Relaxed structures: TaN

The crystal structure of TaN was changed from P-62m to wurtzite, NiAs type or WC type. The composition was held, and the atoms and the lattice relaxed within each structure's symmetry.

TaN (P-62m), relaxed in LDA:
{"group": "P-62m", "cell": {"a": 5.148, "c": 2.876}, "sites": [["N", "3f", 0, 0.3934, 0], ["Ta", "1a", 0, 0, 0], ["Ta", "2d", "1/3", "2/3", 0.5]]}

TaN (P63mc), unstable to distortion according to a learned potential, relaxed in LDA:
{"group": "P6_3mc", "cell": {"a": 3.103, "c": 6.014}, "sites": [["N", "2b", "1/3", "2/3", 0.3551], ["Ta", "2b", "1/3", "2/3", 0.0299]]}

TaN (P63/mmc), relaxed in LDA:
{"group": "P6_3/mmc", "cell": {"a": 2.872, "c": 5.821}, "sites": [["N", "2c", "1/3", "2/3", 0.25], ["Ta", "2a", 0, 0, 0]]}
